Relaxed structures: MnGaSn

Biaxial strain was applied to MnGaSn in the (001) plane. Positive strain is tensile. The atoms and the rest of the lattice relaxed, so that the only stress is the imposed one.

MnGaSn (I4mm), spin-polarized, relaxed in r2SCAN:
{"group": "I4mm", "cell": {"a": 3.519, "c": 8.941}, "sites": [["Ga", "2a", 0, 0, 0.6657], ["Mn", "2a", 0, 0, 0.0194], ["Sn", "2a", 0, 0, 0.3465]]}

MnGaSn (I4mm), spin-polarized, relaxed in PBEsol:
{"group": "I4mm", "cell": {"a": 3.323, "c": 8.944}, "sites": [["Ga", "2a", 0, 0, 0.6539], ["Mn", "2a", 0, 0, 0.0277], ["Sn", "2a", 0, 0, 0.35]]}

MnGaSn (I4mm), spin-polarized, relaxed in HISS:
{"group": "I4mm", "cell": {"a": 3.65, "c": 9.192}, "sites": [["Ga", "2a", 0, 0, 0.6725], ["Mn", "2a", 0, 0, 0.0159], ["Sn", "2a", 0, 0, 0.3432]]}

MnGaSn (I4mm), spin-polarized, relaxed in HSE06:
{"group": "I4mm", "cell": {"a": 3.623, "c": 9.179}, "sites": [["Ga", "2a", 0, 0, 0.6705], ["Mn", "2a", 0, 0, 0.0169], ["Sn", "2a", 0, 0, 0.3442]]}

MnGaSn (I4mm), +0.5% biaxial strain in the (001) plane, spin-polarized, relaxed in r2SCAN:
{"group": "I4mm", "cell": {"a": 3.54, "c": 8.894}, "sites": [["Ga", "2a", 0, 0, 0.6668], ["Mn", "2a", 0, 0, 0.0184], ["Sn", "2a", 0, 0, 0.3464]]}

MnGaSn (I4mm), +0.5% biaxial strain in the (001) plane, spin-polarized, relaxed in PBEsol:
{"group": "I4mm", "cell": {"a": 3.34, "c": 8.902}, "sites": [["Ga", "2a", 0, 0, 0.6548], ["Mn", "2a", 0, 0, 0.027], ["Sn", "2a", 0, 0, 0.3498]]}

MnGaSn (I4mm), +0.5% biaxial strain in the (001) plane, spin-polarized, relaxed in HISS:
{"group": "I4mm", "cell": {"a": 3.668, "c": 9.148}, "sites": [["Ga", "2a", 0, 0, 0.6731], ["Mn", "2a", 0, 0, 0.0154], ["Sn", "2a", 0, 0, 0.3431]]}

MnGaSn (I4mm), +0.5% biaxial strain in the (001) plane, spin-polarized, relaxed in HSE06:
{"group": "I4mm", "cell": {"a": 3.641, "c": 9.141}, "sites": [["Ga", "2a", 0, 0, 0.6712], ["Mn", "2a", 0, 0, 0.0164], ["Sn", "2a", 0, 0, 0.3441]]}

MnGaSn (I4mm), +1% biaxial strain in the (001) plane, spin-polarized, relaxed in r2SCAN:
{"group": "I4mm", "cell": {"a": 3.558, "c": 8.856}, "sites": [["Ga", "2a", 0, 0, 0.6678], ["Mn", "2a", 0, 0, 0.0176], ["Sn", "2a", 0, 0, 0.3462]]}

MnGaSn (I4mm), +1% biaxial strain in the (001) plane, spin-polarized, relaxed in PBEsol:
{"group": "I4mm", "cell": {"a": 3.356, "c": 8.86}, "sites": [["Ga", "2a", 0, 0, 0.6558], ["Mn", "2a", 0, 0, 0.0262], ["Sn", "2a", 0, 0, 0.3496]]}

MnGaSn (I4mm), +1% biaxial strain in the (001) plane, spin-polarized, relaxed in HISS:
{"group": "I4mm", "cell": {"a": 3.687, "c": 9.121}, "sites": [["Ga", "2a", 0, 0, 0.6735], ["Mn", "2a", 0, 0, 0.0149], ["Sn", "2a", 0, 0, 0.3432]]}

MnGaSn (I4mm), +1% biaxial strain in the (001) plane, spin-polarized, relaxed in HSE06:
{"group": "I4mm", "cell": {"a": 3.66, "c": 9.118}, "sites": [["Ga", "2a", 0, 0, 0.6716], ["Mn", "2a", 0, 0, 0.0159], ["Sn", "2a", 0, 0, 0.344]]}

MnGaSn (I4mm), +1.5% biaxial strain in the (001) plane, spin-polarized, relaxed in r2SCAN:
{"group": "I4mm", "cell": {"a": 3.575, "c": 8.823}, "sites": [["Ga", "2a", 0, 0, 0.6687], ["Mn", "2a", 0, 0, 0.0168], ["Sn", "2a", 0, 0, 0.346]]}

MnGaSn (I4mm), +1.5% biaxial strain in the (001) plane, spin-polarized, relaxed in PBEsol:
{"group": "I4mm", "cell": {"a": 3.373, "c": 8.817}, "sites": [["Ga", "2a", 0, 0, 0.6569], ["Mn", "2a", 0, 0, 0.0253], ["Sn", "2a", 0, 0, 0.3494]]}

MnGaSn (I4mm), +1.5% biaxial strain in the (001) plane, spin-polarized, relaxed in HISS:
{"group": "I4mm", "cell": {"a": 3.705, "c": 9.09}, "sites": [["Ga", "2a", 0, 0, 0.6739], ["Mn", "2a", 0, 0, 0.0144], ["Sn", "2a", 0, 0, 0.3433]]}

MnGaSn (I4mm), +1.5% biaxial strain in the (001) plane, spin-polarized, relaxed in HSE06:
{"group": "I4mm", "cell": {"a": 3.678, "c": 9.09}, "sites": [["Ga", "2a", 0, 0, 0.6722], ["Mn", "2a", 0, 0, 0.0154], ["Sn", "2a", 0, 0, 0.344]]}

MnGaSn (I4mm), +1.5% biaxial strain in the (001) plane, other dimensions held, spin-polarized, relaxed in r2SCAN:
{"group": "I4mm", "cell": {"a": 3.575, "c": 8.936}, "sites": [["Ga", "2a", 0, 0, 0.6676], ["Mn", "2a", 0, 0, 0.018], ["Sn", "2a", 0, 0, 0.346]]}

MnGaSn (I4mm), +1.5% biaxial strain in the (001) plane, other dimensions held, spin-polarized, relaxed in PBEsol:
{"group": "I4mm", "cell": {"a": 3.373, "c": 8.944}, "sites": [["Ga", "2a", 0, 0, 0.655], ["Mn", "2a", 0, 0, 0.0269], ["Sn", "2a", 0, 0, 0.3497]]}

MnGaSn (I4mm), +1.5% biaxial strain in the (001) plane, other dimensions held, spin-polarized, relaxed in HISS:
{"group": "I4mm", "cell": {"a": 3.705, "c": 9.176}, "sites": [["Ga", "2a", 0, 0, 0.6735], ["Mn", "2a", 0, 0, 0.0149], ["Sn", "2a", 0, 0, 0.3432]]}

MnGaSn (I4mm), +1.5% biaxial strain in the (001) plane, other dimensions held, spin-polarized, relaxed in HSE06:
{"group": "I4mm", "cell": {"a": 3.678, "c": 9.169}, "sites": [["Ga", "2a", 0, 0, 0.6716], ["Mn", "2a", 0, 0, 0.0159], ["Sn", "2a", 0, 0, 0.3441]]}
